Relaxed structures: Zn3V2O8

In Zn3V2O8, a fraction x of the Zn atoms was replaced by Ni. Every composition used one cell of 26 atoms with 6 of these sites, and the atoms and the lattice relaxed.

Zn5NiV4O16 (C2/m), spin-polarized, relaxed in PBEsol (our DFT code):
{"group": "C2/m", "cell": {"a": 11.524, "b": 5.965, "c": 8.24, "beta": 90.07}, "sites": [["Ni", "2a", 0, 0, 0], ["O", "4i", 0.0001, 0.5, 0.746], ["O", "4i", 0.0008, 0, 0.7571], ["O", "4i", 0.2479, 0.5, 0.7736], ["O", "4i", 0.2498, 0.5, 0.2707], ["O", "8j", 0.1147, 0.264, 0.9985], ["O", "8j", 0.1182, 0.2304, 0.5007], ["V", "4i", 0.1202, 0.5, 0.8812], ["V", "4i", 0.1222, 0, 0.6215], ["Zn", "2d", 0, 0.5, 0.5], ["Zn", "8j", 0.1358, 0.2479, 0.249]]}

Zn5NiV4O16 (C2/m), spin-polarized, relaxed in r2SCAN (our DFT code):
{"group": "C2/m", "cell": {"a": 11.536, "b": 5.994, "c": 8.255, "beta": 90.04}, "sites": [["Ni", "2a", 0, 0, 0], ["O", "4i", 0.0005, 0.5, 0.7461], ["O", "4i", 0.0007, 0, 0.7555], ["O", "4i", 0.2484, 0.5, 0.7733], ["O", "4i", 0.25, 0, 0.7288], ["O", "8j", 0.116, 0.2666, 0.9985], ["O", "8j", 0.1184, 0.2296, 0.5011], ["V", "4i", 0.121, 0.5, 0.8808], ["V", "4i", 0.1224, 0, 0.6211], ["Zn", "2d", 0, 0.5, 0.5], ["Zn", "8j", 0.1357, 0.2485, 0.2494]]}

ZnNi2V2O8 (Cmce), spin-polarized, relaxed in PBEsol (our DFT code):
{"group": "Cmce", "cell": {"a": 5.925, "b": 11.307, "c": 8.168}, "sites": [["Ni", "8e", 0.25, 0.13, 0.75], ["O", "8f", 0, 0.0003, 0.7525], ["O", "8f", 0, 0.2451, 0.769], ["O", "16g", 0.2318, 0.1214, 0.5056], ["V", "8f", 0, 0.1262, 0.383], ["Zn", "4a", 0, 0, 0]]}

ZnNi2V2O8 (Cmce), spin-polarized, relaxed in r2SCAN (our DFT code):
{"group": "Cmce", "cell": {"a": 5.967, "b": 11.369, "c": 8.207}, "sites": [["Ni", "8e", 0.25, 0.1303, 0.75], ["O", "8f", 0, 0.0001, 0.7533], ["O", "8f", 0, 0.2468, 0.77], ["O", "16g", 0.2305, 0.1206, 0.5026], ["V", "8f", 0, 0.1254, 0.3819], ["Zn", "4a", 0, 0, 0]]}

ZnNi2V2O8 (Cmce), spin-polarized, relaxed in N12 (VASP):
{"group": "Cmce", "cell": {"a": 5.93, "b": 11.296, "c": 8.18}, "sites": [["Ni", "8e", 0.25, 0.13, 0.75], ["O", "8f", 0, 0.0003, 0.2475], ["O", "8f", 0, 0.2455, 0.7712], ["O", "16g", 0.2305, 0.1204, 0.5056], ["V", "8f", 0, 0.1257, 0.3834], ["Zn", "4a", 0, 0, 0]]}

ZnNi2V2O8 (Cmce), spin-polarized, relaxed in r2SCAN+rVV10 (our DFT code):
{"group": "Cmce", "cell": {"a": 5.937, "b": 11.331, "c": 8.182}, "sites": [["Ni", "8e", 0.25, 0.1304, 0.75], ["O", "8f", 0, 0.0004, 0.7527], ["O", "8f", 0, 0.2471, 0.768], ["O", "16g", 0.232, 0.1212, 0.5026], ["V", "8f", 0, 0.1256, 0.3819], ["Zn", "4a", 0, 0, 0]]}

ZnNi5V4O16 (C2/m), spin-polarized, relaxed in PBEsol (our DFT code):
{"group": "C2/m", "cell": {"a": 11.308, "b": 5.863, "c": 8.159, "beta": 90.0}, "sites": [["Ni", "2a", 0, 0, 0], ["Ni", "8j", 0.1301, 0.2488, 0.2489], ["O", "4i", 0, 0.5, 0.7484], ["O", "4i", 0.0004, 0, 0.7553], ["O", "4i", 0.245, 0.5, 0.2671], ["O", "4i", 0.2465, 0, 0.2302], ["O", "8j", 0.1178, 0.2608, 0.0047], ["O", "8j", 0.1214, 0.2327, 0.4941], ["V", "4i", 0.1249, 0.5, 0.8843], ["V", "4i", 0.1262, 0, 0.6185], ["Zn", "2d", 0, 0.5, 0.5]]}

ZnNi5V4O16 (C2/m), spin-polarized, relaxed in r2SCAN (our DFT code):
{"group": "C2/m", "cell": {"a": 11.367, "b": 5.918, "c": 8.206, "beta": 90.01}, "sites": [["Ni", "2a", 0, 0, 0], ["Ni", "8j", 0.1303, 0.249, 0.2494], ["O", "4i", 0.0001, 0.5, 0.7474], ["O", "4i", 0.0003, 0, 0.7547], ["O", "4i", 0.2468, 0.5, 0.2687], ["O", "4i", 0.248, 0, 0.2292], ["O", "8j", 0.1184, 0.2647, 0.0022], ["O", "8j", 0.1207, 0.2314, 0.4973], ["V", "4i", 0.1244, 0.5, 0.8828], ["V", "4i", 0.1255, 0, 0.6192], ["Zn", "2d", 0, 0.5, 0.5]]}

Ni3V2O8 (Cmce), spin-polarized, relaxed in N12 (VASP):
{"group": "Cmce", "cell": {"a": 5.818, "b": 11.297, "c": 8.152}, "sites": [["Ni", "4a", 0, 0, 0], ["Ni", "8e", 0.25, 0.13, 0.75], ["O", "8f", 0, 0.0009, 0.2444], ["O", "8f", 0, 0.2467, 0.7703], ["O", "16g", 0.2373, 0.1174, 0.5049], ["V", "8f", 0, 0.1244, 0.3826]]}
